Relaxed structures: MgTiIrGa

Films of MgTiIrGa with (110) faces were cut to different thicknesses. Each has the bulk's composition, and bare surfaces. The in-plane lattice was held at the bulk's, and all atoms relaxed.

The (110) surface of MgTiIrGa (F-43m), 6.6 Å film, relaxed in r2SCAN:
12
Lattice="4.3857 0 0 0 6.2023 0 0 0 17.3687" pbc="T T F"
Mg 2.193 3.339 5.781
Ga 0 4.745 6.423
Ti 0 1.503 6.599
Ir 2.193 6.129 6.73
Ga 2.193 1.59 8.684
Ir 0 2.96 8.684
Ti 2.193 4.461 8.684
Mg 0 6.075 8.684
Ir 2.193 6.129 10.638
Ti 0 1.503 10.77
Ga 0 4.745 10.945
Mg 2.193 3.339 11.587

The (110) surface of MgTiIrGa (F-43m), 6.6 Å film, relaxed in PBEsol:
12
Lattice="4.3687 0 0 0 6.1782 0 0 0 17.3687" pbc="T T F"
Mg 2.184 3.291 5.826
Ga 0 4.723 6.437
Ti 0 1.498 6.61
Ir 2.184 6.118 6.743
Ga 2.184 1.603 8.684
Ir 0 2.968 8.684
Ti 2.184 4.447 8.684
Mg 0 6.056 8.684
Ir 2.184 6.118 10.626
Ti 0 1.498 10.758
Ga 0 4.723 10.932
Mg 2.184 3.291 11.542

The (110) surface of MgTiIrGa (F-43m), 10.9 Å film, relaxed in r2SCAN:
20
Lattice="4.3857 0 0 0 6.2023 0 0 0 21.7373" pbc="T T F"
Mg 2.193 3.393 5.623
Ga 0 4.705 6.476
Ti 0 1.56 6.581
Ir 2.193 6.176 6.676
Ga 2.193 1.586 8.63
Ti 2.193 4.51 8.551
Ir 0 3.007 8.694
Mg 0 6.14 8.739
Ti 0 1.509 10.869
Mg 2.193 3.098 10.869
Ga 0 4.611 10.869
Ir 2.193 6.154 10.869
Ir 0 3.007 13.044
Mg 0 6.14 12.998
Ga 2.193 1.586 13.107
Ti 2.193 4.51 13.186
Ir 2.193 6.176 15.061
Ti 0 1.56 15.157
Ga 0 4.705 15.261
Mg 2.193 3.393 16.114

The (110) surface of MgTiIrGa (F-43m), 10.9 Å film, relaxed in PBEsol:
20
Lattice="4.3687 0 0 0 6.1782 0 0 0 21.7373" pbc="T T F"
Mg 2.184 3.33 5.694
Ga 0 4.696 6.496
Ti 0 1.544 6.6
Ir 2.184 6.156 6.689
Ga 2.184 1.592 8.631
Ti 2.184 4.5 8.563
Ir 0 3.005 8.701
Mg 0 6.122 8.752
Ti 0 1.512 10.869
Mg 2.184 3.088 10.869
Ga 0 4.597 10.869
Ir 2.184 6.14 10.869
Ir 0 3.005 13.036
Mg 0 6.122 12.985
Ga 2.184 1.592 13.106
Ti 2.184 4.5 13.174
Ir 2.184 6.156 15.048
Ti 0 1.544 15.137
Ga 0 4.696 15.241
Mg 2.184 3.33 16.043

The (110) surface of MgTiIrGa (F-43m), 15.3 Å film, relaxed in r2SCAN:
28
Lattice="4.3857 0 0 0 6.2023 0 0 0 26.106" pbc="T T F"
Mg 2.193 3.404 5.611
Ga 0 4.704 6.482
Ti 0 1.572 6.573
Ir 2.193 6.192 6.661
Ti 2.193 4.526 8.54
Ga 2.193 1.605 8.604
Ir 0 3.024 8.695
Mg 0 6.151 8.742
Mg 2.193 3.088 10.839
Ti 0 1.521 10.87
Ga 0 4.622 10.888
Ir 2.193 6.17 10.855
Ga 2.193 1.524 13.053
Ir 0 3.063 13.053
Ti 2.193 4.618 13.053
Mg 0 6.178 13.053
Ti 0 1.521 15.236
Ga 0 4.622 15.218
Mg 2.193 3.088 15.267
Ir 2.193 6.17 15.251
Ir 0 3.024 17.411
Mg 0 6.151 17.364
Ga 2.193 1.605 17.502
Ti 2.193 4.526 17.566
Ir 2.193 6.192 19.445
Ti 0 1.572 19.533
Ga 0 4.704 19.624
Mg 2.193 3.404 20.495

The (110) surface of MgTiIrGa (F-43m), 15.3 Å film, relaxed in PBEsol:
28
Lattice="4.3687 0 0 0 6.1782 0 0 0 26.106" pbc="T T F"
Mg 2.184 3.338 5.693
Ga 0 4.705 6.5
Ti 0 1.549 6.604
Ir 2.184 6.167 6.685
Ga 2.184 1.608 8.612
Ti 2.184 4.51 8.559
Ir 0 3.019 8.718
Mg 0 6.127 8.764
Mg 2.184 3.079 10.848
Ti 0 1.522 10.878
Ga 0 4.609 10.9
Ir 2.184 6.152 10.864
Ga 2.184 1.525 13.053
Ir 0 3.055 13.053
Ti 2.184 4.607 13.053
Mg 0 6.162 13.053
Ti 0 1.522 15.228
Ga 0 4.609 15.206
Ir 2.184 6.152 15.242
Mg 2.184 3.079 15.258
Mg 0 6.127 17.342
Ir 0 3.019 17.388
Ga 2.184 1.608 17.494
Ti 2.184 4.51 17.547
Ir 2.184 6.167 19.421
Ti 0 1.549 19.502
Ga 0 4.705 19.606
Mg 2.184 3.338 20.413

The (110) surface of MgTiIrGa (F-43m), 19.7 Å film, relaxed in r2SCAN:
36
Lattice="4.3857 0 0 0 6.2023 0 0 0 30.4746" pbc="T T F"
Mg 2.193 3.41 5.598
Ga 0 4.709 6.474
Ti 0 1.579 6.565
Ir 2.193 6.2 6.649
Ti 2.193 4.532 8.526
Ga 2.193 1.61 8.594
Ir 0 3.03 8.689
Mg 0 6.155 8.736
Mg 2.193 3.097 10.823
Ir 2.193 6.176 10.845
Ti 0 1.527 10.864
Ga 0 4.628 10.886
Ga 2.193 1.53 13.03
Ti 2.193 4.627 13.041
Ir 0 3.074 13.06
Mg 0 6.183 13.056
Ti 0 1.53 15.237
Mg 2.193 3.076 15.237
Ga 0 4.631 15.237
Ir 2.193 6.181 15.237
Ga 2.193 1.53 17.445
Ir 0 3.074 17.415
Ti 2.193 4.627 17.434
Mg 0 6.183 17.419
Ti 0 1.527 19.61
Ga 0 4.628 19.588
Ir 2.193 6.176 19.63
Mg 2.193 3.097 19.651
Mg 0 6.155 21.738
Ir 0 3.03 21.786
Ga 2.193 1.61 21.881
Ti 2.193 4.532 21.949
Ir 2.193 6.2 23.825
Ti 0 1.579 23.909
Ga 0 4.709 24.001
Mg 2.193 3.41 24.877

The (110) surface of MgTiIrGa (F-43m), 19.7 Å film, relaxed in PBEsol:
36
Lattice="4.3687 0 0 0 6.1782 0 0 0 30.4746" pbc="T T F"
Mg 2.184 3.343 5.686
Ga 0 4.705 6.505
Ti 0 1.555 6.604
Ir 2.184 6.174 6.681
Ga 2.184 1.613 8.611
Ti 2.184 4.516 8.554
Ir 0 3.024 8.718
Mg 0 6.132 8.768
Mg 2.184 3.087 10.839
Ti 0 1.526 10.882
Ga 0 4.613 10.906
Ir 2.184 6.157 10.861
Ga 2.184 1.529 13.039
Ti 2.184 4.614 13.047
Ir 0 3.066 13.069
Mg 0 6.164 13.065
Ti 0 1.529 15.237
Mg 2.184 3.069 15.237
Ga 0 4.617 15.237
Ir 2.184 6.16 15.237
Ga 2.184 1.529 17.436
Ir 0 3.066 17.406
Ti 2.184 4.614 17.427
Mg 0 6.164 17.409
Ti 0 1.526 19.593
Mg 2.184 3.087 19.635
Ga 0 4.613 19.568
Ir 2.184 6.157 19.613
Mg 0 6.132 21.707
Ir 0 3.024 21.757
Ga 2.184 1.613 21.864
Ti 2.184 4.516 21.921
Ir 2.184 6.174 23.794
Ti 0 1.555 23.871
Ga 0 4.705 23.969
Mg 2.184 3.343 24.788
